Relaxed structures: Ag2InSn

Biaxial strain was applied to Ag2InSn in the (0001) plane. Positive strain is tensile. Indices refer to the conventional cell of the ordered crystal (P3m1). The atoms and the rest of the lattice relaxed, so that the only stress is the imposed one.

Ag2InSn (P3m1), unstable to distortion according to a learned potential, relaxed in PBEsol:
{"group": "P3m1", "cell": {"a": 3.143, "c": 19.64}, "sites": [["Ag", "1a", 0, 0, 0.2569], ["Ag", "1c", "2/3", "1/3", 0.1464], ["Ag", "1c", "2/3", "1/3", 0.367], ["Ag", "1c", "2/3", "1/3", 0.6108], ["In", "1a", 0, 0, 0.7309], ["In", "1c", "2/3", "1/3", 0.8743], ["Sn", "1a", 0, 0, 0.026], ["Sn", "1a", 0, 0, 0.4877]]}

Ag2InSn (P3m1), -1.6% biaxial strain in the (0001) plane, relaxed in PBEsol:
{"group": "P3m1", "cell": {"a": 3.093, "c": 19.873}, "sites": [["Ag", "1a", 0, 0, 0.2565], ["Ag", "1c", "2/3", "1/3", 0.1458], ["Ag", "1c", "2/3", "1/3", 0.3669], ["Ag", "1c", "2/3", "1/3", 0.6116], ["In", "1a", 0, 0, 0.7318], ["In", "1c", "2/3", "1/3", 0.8741], ["Sn", "1a", 0, 0, 0.0251], ["Sn", "1a", 0, 0, 0.4881]]}

Ag2InSn (P3m1), -0.8% biaxial strain in the (0001) plane, relaxed in PBEsol:
{"group": "P3m1", "cell": {"a": 3.118, "c": 19.759}, "sites": [["Ag", "1a", 0, 0, 0.2567], ["Ag", "1c", "2/3", "1/3", 0.1461], ["Ag", "1c", "2/3", "1/3", 0.367], ["Ag", "1c", "2/3", "1/3", 0.6112], ["In", "1a", 0, 0, 0.7314], ["In", "1c", "2/3", "1/3", 0.8741], ["Sn", "1a", 0, 0, 0.0256], ["Sn", "1a", 0, 0, 0.4879]]}

Ag2InSn (P3m1), +0.8% biaxial strain in the (0001) plane, relaxed in PBEsol:
{"group": "P3m1", "cell": {"a": 3.168, "c": 19.498}, "sites": [["Ag", "1a", 0, 0, 0.2569], ["Ag", "1c", "2/3", "1/3", 0.1465], ["Ag", "1c", "2/3", "1/3", 0.3671], ["Ag", "1c", "2/3", "1/3", 0.6105], ["In", "1a", 0, 0, 0.7306], ["In", "1c", "2/3", "1/3", 0.8746], ["Sn", "1a", 0, 0, 0.0262], ["Sn", "1a", 0, 0, 0.4876]]}

Ag2InSn (P3m1), +1.6% biaxial strain in the (0001) plane, relaxed in PBEsol:
{"group": "P3m1", "cell": {"a": 3.193, "c": 19.32}, "sites": [["Ag", "1a", 0, 0, 0.2568], ["Ag", "1c", "2/3", "1/3", 0.1464], ["Ag", "1c", "2/3", "1/3", 0.3671], ["Ag", "1c", "2/3", "1/3", 0.6103], ["In", "1a", 0, 0, 0.7306], ["In", "1c", "2/3", "1/3", 0.8753], ["Sn", "1a", 0, 0, 0.026], ["Sn", "1a", 0, 0, 0.4876]]}

Ag2InSn (P3m1), +1.6% biaxial strain in the (0001) plane, other dimensions held, relaxed in PBEsol:
{"group": "P3m1", "cell": {"a": 3.193, "c": 19.637}, "sites": [["Ag", "1a", 0, 0, 0.2573], ["Ag", "1c", "2/3", "1/3", 0.1475], ["Ag", "1c", "2/3", "1/3", 0.3668], ["Ag", "1c", "2/3", "1/3", 0.6097], ["In", "1a", 0, 0, 0.7296], ["In", "1c", "2/3", "1/3", 0.8744], ["Sn", "1a", 0, 0, 0.0276], ["Sn", "1a", 0, 0, 0.487]]}
